Relaxed structures: Ca2SiO4

In Ca2SiO4, one Si atom in 5 was replaced by Ti or W. All runs used one cell of 35 atoms, in which the atoms and the lattice relaxed.

Ti substituting for Si in Ca2SiO4 (I4/mmm), 1 in 5, relaxed in r2SCAN:
{"group": "I4/m", "cell": {"a": 8.07, "c": 11.723}, "sites": [["Ca", "4e", 0, 0, 0.3572], ["Ca", "16i", 0.1013, 0.6975, 0.1473], ["O", "4c", 0, 0.5, 0], ["O", "4e", 0, 0, 0.1666], ["O", "8h", 0.0995, 0.1993, 0.5], ["O", "8h", 0.1062, 0.2104, 0], ["O", "16i", 0.0968, 0.7001, 0.3449], ["Si", "8h", 0.0958, 0.7008, 0.5], ["Ti", "2a", 0, 0, 0]]}

Ti substituting for Si in Ca2SiO4 (I4/mmm), 1 in 5, relaxed in PBEsol:
{"group": "I4/m", "cell": {"a": 8.063, "c": 11.66}, "sites": [["Ca", "4e", 0, 0, 0.3571], ["Ca", "16i", 0.1011, 0.6977, 0.1474], ["O", "4c", 0, 0.5, 0], ["O", "4e", 0, 0, 0.1671], ["O", "8h", 0.0998, 0.1993, 0.5], ["O", "8h", 0.1059, 0.2101, 0], ["O", "16i", 0.0968, 0.7, 0.344], ["Si", "8h", 0.0958, 0.7008, 0.5], ["Ti", "2a", 0, 0, 0]]}

Ti substituting for Si in Ca2SiO4 (I4/mmm), 1 in 5, relaxed in r2SCAN+rVV10:
{"group": "I4/m", "cell": {"a": 8.046, "c": 11.699}, "sites": [["Ca", "4e", 0, 0, 0.357], ["Ca", "16i", 0.1012, 0.6977, 0.1475], ["O", "4c", 0, 0.5, 0], ["O", "4e", 0, 0, 0.1668], ["O", "8h", 0.0996, 0.1993, 0.5], ["O", "8h", 0.1062, 0.2105, 0], ["O", "16i", 0.0969, 0.7002, 0.3445], ["Si", "8h", 0.0957, 0.7009, 0.5], ["Ti", "2a", 0, 0, 0]]}

Ti substituting for Si in Ca2SiO4 (I4/mmm), 1 in 5, relaxed in HSE06:
{"group": "I4/m", "cell": {"a": 8.07, "c": 11.705}, "sites": [["Ca", "4e", 0, 0, 0.3572], ["Ca", "16i", 0.1015, 0.6971, 0.147], ["O", "4c", 0, 0.5, 0], ["O", "4e", 0, 0, 0.1659], ["O", "8h", 0.0995, 0.1993, 0.5], ["O", "8h", 0.106, 0.21, 0], ["O", "16i", 0.0969, 0.7, 0.3452], ["Si", "8h", 0.0961, 0.7008, 0.5], ["Ti", "2a", 0, 0, 0]]}

W substituting for Si in Ca2SiO4 (I4/mmm), 1 in 5, spin-polarized, relaxed in r2SCAN:
{"group": "I4/m", "cell": {"a": 8.155, "c": 11.696}, "sites": [["Ca", "4e", 0, 0, 0.3584], ["Ca", "16i", 0.1026, 0.6948, 0.1471], ["O", "4c", 0, 0.5, 0], ["O", "4e", 0, 0, 0.1695], ["O", "8h", 0.0982, 0.1984, 0.5], ["O", "8h", 0.1111, 0.2158, 0], ["O", "16i", 0.0946, 0.7008, 0.3446], ["Si", "8h", 0.094, 0.7017, 0.5], ["W", "2a", 0, 0, 0]]}

W substituting for Si in Ca2SiO4 (I4/mmm), 1 in 5, spin-polarized, relaxed in PBEsol:
{"group": "I4/m", "cell": {"a": 8.145, "c": 11.636}, "sites": [["Ca", "4e", 0, 0, 0.3583], ["Ca", "16i", 0.1022, 0.6951, 0.1472], ["O", "4c", 0, 0.5, 0], ["O", "4e", 0, 0, 0.17], ["O", "8h", 0.0989, 0.1983, 0.5], ["O", "8h", 0.1106, 0.2151, 0], ["O", "16i", 0.0944, 0.7007, 0.3439], ["Si", "8h", 0.0939, 0.7017, 0.5], ["W", "2a", 0, 0, 0]]}

W substituting for Si in Ca2SiO4 (I4/mmm), 1 in 5, spin-polarized, relaxed in r2SCAN+rVV10:
{"group": "I4/m", "cell": {"a": 8.13, "c": 11.672}, "sites": [["Ca", "4e", 0, 0, 0.3583], ["Ca", "16i", 0.1024, 0.695, 0.1472], ["O", "4c", 0, 0.5, 0], ["O", "4e", 0, 0, 0.1697], ["O", "8h", 0.0983, 0.1983, 0.5], ["O", "8h", 0.1111, 0.2159, 0], ["O", "16i", 0.0946, 0.7009, 0.3443], ["Si", "8h", 0.0938, 0.7017, 0.5], ["W", "2a", 0, 0, 0]]}
